Relaxed structures: CuSbS2

Films of CuSbS2 with (110) faces were cut to different thicknesses. Each has the bulk's composition, and bare surfaces. Indices refer to the conventional cell of the ordered crystal (C2/c). The in-plane lattice was held at the bulk's, and all atoms relaxed.

CuSbS2 (C2/c), relaxed in PBEsol (VASP):
{"group": "C2/c", "cell": {"a": 7.643, "b": 8.173, "c": 6.42, "beta": 126.43}, "sites": [["Cu", "4e", 0, 0.2197, 0.25], ["S", "8f", 0.2206, 0.1569, 0.7196], ["Sb", "4e", 0, 0.3746, 0.75]]}

The (110) surface of CuSbS2 (C2/c), 4.9 Å film, relaxed in PBEsol (VASP):
8
Lattice="6.4224 -0.0016 0 -2.2695 5.1133 0 0 0 17.2888" pbc="T T F"
S -0.906 4.157 7.025
S 2.607 2.422 7.72
Cu 0.718 0.946 7.912
Sb 3.645 0.125 8.002
Sb 4.662 3.606 9.287
Cu 1.167 2.786 9.377
S 5.7 1.309 9.569
S 0.521 4.689 10.264

The (110) surface of CuSbS2 (C2/c), 9.8 Å film, relaxed in PBEsol (VASP):
16
Lattice="6.4224 -0.0016 0 -2.2695 5.1133 0 0 0 22.1997" pbc="T T F"
S -0.608 4.635 7.121
Sb 4.019 0.464 8.037
Cu 1.04 1.445 8.035
S 2.921 2.751 7.963
Sb -1.517 4.004 9.342
S -0.487 1.743 9.57
Cu 1.74 2.843 9.994
S 0.866 4.932 10.254
S 2.904 2.533 11.946
Cu 2.03 4.622 12.206
S 0.104 0.61 12.629
Sb -1.135 3.463 12.858
Cu 5 0.906 14.165
Sb 2.02 1.888 14.162
S 0.849 4.714 14.237
S 4.378 2.83 15.078

The (110) surface of CuSbS2 (C2/c), 14.7 Å film, relaxed in PBEsol (VASP):
24
Lattice="6.4224 -0.0016 0 -2.2695 5.1133 0 0 0 27.1106" pbc="T T F"
S -0.102 5.029 7.152
Sb 4.505 0.894 7.995
Cu 1.528 1.813 8.1
S 3.387 3.19 8.075
Sb -0.99 4.395 9.41
S 0.018 2.12 9.662
Cu 2.166 3.197 10.088
S 3.658 0.255 10.217
S 3.208 2.921 12.078
Cu 2.425 5.083 12.217
Sb -0.786 3.86 12.823
S 0.304 0.97 12.965
S 3.467 0.002 14.146
Sb 2.288 2.226 14.288
Cu 5.499 1.002 14.894
S 4.717 3.163 15.033
S 0.114 0.718 16.893
Cu -0.664 2.889 17.022
S 1.484 3.966 17.449
Sb 2.492 1.691 17.701
S 4.537 2.894 19.036
Cu -0.025 4.273 19.011
Sb 5.689 0.077 19.116
S 1.604 1.057 19.959
